Relaxed structures: Hf3SnS5Se3

In Hf3SnS5Se3, every Hf atom was replaced by Ti, Nb or Mo. Each began in the structure of Hf3SnS5Se3, and the atoms and the lattice relaxed within its symmetry.

Hf3SnS5Se3 (P3m1), relaxed in r2SCAN+rVV10 (VASP):
{"group": "P3m1", "cell": {"a": 3.689, "c": 24.109}, "sites": [["Hf", "1a", 0, 0, 0.507], ["Hf", "1a", 0, 0, 0.7484], ["Hf", "1a", 0, 0, 0.9888], ["S", "1b", "1/3", "2/3", 0.5653], ["S", "1b", "1/3", "2/3", 0.8067], ["S", "1c", "2/3", "1/3", 0.4487], ["S", "1c", "2/3", "1/3", 0.6901], ["S", "1c", "2/3", "1/3", 0.9315], ["Se", "1b", "1/3", "2/3", 0.0554], ["Se", "1b", "1/3", "2/3", 0.32], ["Se", "1c", "2/3", "1/3", 0.1854], ["Sn", "1a", 0, 0, 0.2527]]}

Nb3SnS5Se3 (P3m1), relaxed in rev-vdW-DF2 (VASP):
{"group": "P3m1", "cell": {"a": 3.496, "c": 23.916}, "sites": [["Nb", "1a", 0, 0, 0.5083], ["Nb", "1a", 0, 0, 0.7481], ["Nb", "1a", 0, 0, 0.9869], ["S", "1b", "1/3", "2/3", 0.5704], ["S", "1b", "1/3", "2/3", 0.8103], ["S", "1c", "2/3", "1/3", 0.4461], ["S", "1c", "2/3", "1/3", 0.686], ["S", "1c", "2/3", "1/3", 0.9257], ["Se", "1b", "1/3", "2/3", 0.0571], ["Se", "1b", "1/3", "2/3", 0.3259], ["Se", "1c", "2/3", "1/3", 0.1815], ["Sn", "1a", 0, 0, 0.2538]]}

Ti3SnS5Se3 (P3m1), held on the lattice of Hf3SnS5Se3, relaxed in r2SCAN+rVV10 (VASP):
{"group": "P3m1", "cell": {"a": 3.689, "c": 24.106}, "sites": [["S", "1b", "1/3", "2/3", 0.5648], ["S", "1b", "1/3", "2/3", 0.8016], ["S", "1c", "2/3", "1/3", 0.4574], ["S", "1c", "2/3", "1/3", 0.6942], ["S", "1c", "2/3", "1/3", 0.9319], ["Se", "1b", "1/3", "2/3", 0.0465], ["Se", "1b", "1/3", "2/3", 0.3213], ["Se", "1c", "2/3", "1/3", 0.1862], ["Sn", "1a", 0, 0, 0.2538], ["Ti", "1a", 0, 0, 0.5111], ["Ti", "1a", 0, 0, 0.7479], ["Ti", "1a", 0, 0, 0.9833]]}

Ti3SnS5Se3 (P3m1), held on the lattice of Hf3SnS5Se3, relaxed in rev-vdW-DF2 (VASP):
{"group": "P3m1", "cell": {"a": 3.686, "c": 23.924}, "sites": [["S", "1b", "1/3", "2/3", 0.5657], ["S", "1b", "1/3", "2/3", 0.8023], ["S", "1c", "2/3", "1/3", 0.4567], ["S", "1c", "2/3", "1/3", 0.6934], ["S", "1c", "2/3", "1/3", 0.9312], ["Se", "1b", "1/3", "2/3", 0.0475], ["Se", "1b", "1/3", "2/3", 0.3233], ["Se", "1c", "2/3", "1/3", 0.1842], ["Sn", "1a", 0, 0, 0.2538], ["Ti", "1a", 0, 0, 0.5114], ["Ti", "1a", 0, 0, 0.7477], ["Ti", "1a", 0, 0, 0.9827]]}
